Relaxed structures: ScInGa2O6

In ScInGa2O6, every Sc atom was replaced by Al, Y, Lu or Bi. Each began in the structure of ScInGa2O6, and the atoms and the lattice relaxed within its symmetry.

AlInGa2O6 (P-3m1), relaxed in PBEsol (VASP):
{"group": "P-3m1", "cell": {"a": 3.211, "c": 11.974}, "sites": [["Al", "1b", 0, 0, 0.5], ["Ga", "2d", "1/3", "2/3", 0.2602], ["In", "1a", 0, 0, 0], ["O", "2c", 0, 0, 0.2604], ["O", "2d", "1/3", "2/3", 0.0935], ["O", "2d", "1/3", "2/3", 0.4266]]}

AlInGa2O6 (P-3m1), relaxed in PBE (CP2K):
{"group": "P-3m1", "cell": {"a": 3.26, "c": 12.13}, "sites": [["Al", "1b", 0, 0, 0.5], ["Ga", "2d", "1/3", "2/3", 0.2611], ["In", "1a", 0, 0, 0], ["O", "2c", 0, 0, 0.2618], ["O", "2d", "1/3", "2/3", 0.0937], ["O", "2d", "1/3", "2/3", 0.4273]]}

YInGa2O6 (P-3m1), relaxed in PBE (CP2K):
{"group": "P-3m1", "cell": {"a": 3.467, "c": 11.974}, "sites": [["Ga", "2d", "1/3", "2/3", 0.2493], ["In", "1a", 0, 0, 0], ["O", "2c", 0, 0, 0.2517], ["O", "2d", "1/3", "2/3", 0.0852], ["O", "2d", "1/3", "2/3", 0.4118], ["Y", "1b", 0, 0, 0.5]]}

LuInGa2O6 (P-3m1), relaxed in PBEsol (VASP):
{"group": "P-3m1", "cell": {"a": 3.379, "c": 11.881}, "sites": [["Ga", "2d", "1/3", "2/3", 0.2501], ["In", "1a", 0, 0, 0], ["Lu", "1b", 0, 0, 0.5], ["O", "2c", 0, 0, 0.252], ["O", "2d", "1/3", "2/3", 0.0863], ["O", "2d", "1/3", "2/3", 0.4123]]}

LuInGa2O6 (P-3m1), relaxed in PBE (CP2K):
{"group": "P-3m1", "cell": {"a": 3.43, "c": 12.035}, "sites": [["Ga", "2d", "1/3", "2/3", 0.2507], ["In", "1a", 0, 0, 0], ["Lu", "1b", 0, 0, 0.5], ["O", "2c", 0, 0, 0.253], ["O", "2d", "1/3", "2/3", 0.0865], ["O", "2d", "1/3", "2/3", 0.4134]]}

BiInGa2O6 (P-3m1), relaxed in PBE (CP2K):
{"group": "P-3m1", "cell": {"a": 3.49, "c": 12.411}, "sites": [["Bi", "1b", 0, 0, 0.5], ["Ga", "2d", "1/3", "2/3", 0.2393], ["In", "1a", 0, 0, 0], ["O", "2c", 0, 0, 0.2395], ["O", "2d", "1/3", "2/3", 0.0813], ["O", "2d", "1/3", "2/3", 0.3978]]}

LuInGa2O6 (P-3m1), held on the lattice of ScInGa2O6, relaxed in PBEsol (VASP):
{"group": "P-3m1", "cell": {"a": 3.311, "c": 11.882}, "sites": [["Ga", "2d", "1/3", "2/3", 0.2497], ["In", "1a", 0, 0, 0], ["Lu", "1b", 0, 0, 0.5], ["O", "2c", 0, 0, 0.2513], ["O", "2d", "1/3", "2/3", 0.087], ["O", "2d", "1/3", "2/3", 0.4112]]}

LuInGa2O6 (P-3m1), held on the lattice of ScInGa2O6, relaxed in PBE (CP2K):
{"group": "P-3m1", "cell": {"a": 3.36, "c": 12.038}, "sites": [["Ga", "2d", "1/3", "2/3", 0.2502], ["In", "1a", 0, 0, 0], ["Lu", "1b", 0, 0, 0.5], ["O", "2c", 0, 0, 0.2521], ["O", "2d", "1/3", "2/3", 0.0871], ["O", "2d", "1/3", "2/3", 0.4122]]}
